Relaxed structures: SrC2

In SrC2, every Sr atom was replaced by Ca or Ba. Each began in the structure of SrC2, and the atoms and the lattice relaxed within its symmetry.

SrC2 (C2/c), relaxed in r2SCAN (VASP):
{"group": "C2/c", "cell": {"a": 7.049, "b": 4.459, "c": 7.718, "beta": 107.22}, "sites": [["C", "8f", 0.2213, 0.3544, 0.944], ["Sr", "4e", 0, 0.1796, 0.25]]}

SrC2 (C2/c), relaxed in LDA (GPAW):
{"group": "C2/c", "cell": {"a": 6.862, "b": 4.321, "c": 7.635, "beta": 107.27}, "sites": [["C", "8f", 0.222, 0.3544, 0.9411], ["Sr", "4e", 0, 0.1713, 0.25]]}

SrC2 (C2/c), relaxed in optB88-vdW (SIESTA):
{"group": "C2/c", "cell": {"a": 7.037, "b": 4.454, "c": 7.649, "beta": 105.88}, "sites": [["C", "8f", 0.215, 0.3577, 0.9442], ["Sr", "4e", 0, 0.1783, 0.25]]}

CaC2 (C2/c), relaxed in r2SCAN (VASP):
{"group": "C2/c", "cell": {"a": 6.606, "b": 4.174, "c": 7.341, "beta": 106.69}, "sites": [["C", "8f", 0.2172, 0.3598, 0.9408], ["Ca", "4e", 0, 0.1768, 0.25]]}

CaC2 (C2/c), relaxed in LDA (GPAW):
{"group": "C2/c", "cell": {"a": 6.433, "b": 4.016, "c": 7.207, "beta": 105.54}, "sites": [["C", "8f", 0.2134, 0.3609, 0.9391], ["Ca", "4e", 0, 0.1671, 0.25]]}

CaC2 (C2/c), relaxed in optB88-vdW (SIESTA):
{"group": "C2/c", "cell": {"a": 6.602, "b": 4.155, "c": 7.31, "beta": 105.56}, "sites": [["C", "8f", 0.2125, 0.3626, 0.94], ["Ca", "4e", 0, 0.1757, 0.25]]}

BaC2 (C2/c), relaxed in optB88-vdW (SIESTA):
{"group": "C2/c", "cell": {"a": 7.512, "b": 4.724, "c": 8.126, "beta": 106.8}, "sites": [["Ba", "4e", 0, 0.178, 0.25], ["C", "8f", 0.2211, 0.3511, 0.9452]]}

BaC2 (C2/c), held on the lattice of SrC2, relaxed in r2SCAN (VASP):
{"group": "C2/c", "cell": {"a": 7.049, "b": 4.457, "c": 7.726, "beta": 107.26}, "sites": [["Ba", "4e", 0, 0.1637, 0.25], ["C", "8f", 0.2166, 0.3531, 0.9448]]}

BaC2 (C2/c), held on the lattice of SrC2, relaxed in PBEsol (VASP):
{"group": "C2/c", "cell": {"a": 6.963, "b": 4.379, "c": 7.732, "beta": 107.57}, "sites": [["Ba", "4e", 0, 0.1608, 0.25], ["C", "8f", 0.2193, 0.352, 0.9411]]}

BaC2 (C2/c), held on the lattice of SrC2, relaxed in LDA (GPAW):
{"group": "C2/c", "cell": {"a": 6.863, "b": 4.322, "c": 7.635, "beta": 107.3}, "sites": [["Ba", "4e", 0, 0.1562, 0.25], ["C", "8f", 0.2164, 0.3532, 0.942]]}

BaC2 (C2/c), held on the lattice of SrC2, relaxed in optB88-vdW (SIESTA):
{"group": "C2/c", "cell": {"a": 7.04, "b": 4.451, "c": 7.65, "beta": 105.82}, "sites": [["Ba", "4e", 0, 0.1574, 0.25], ["C", "8f", 0.2083, 0.3572, 0.9475]]}
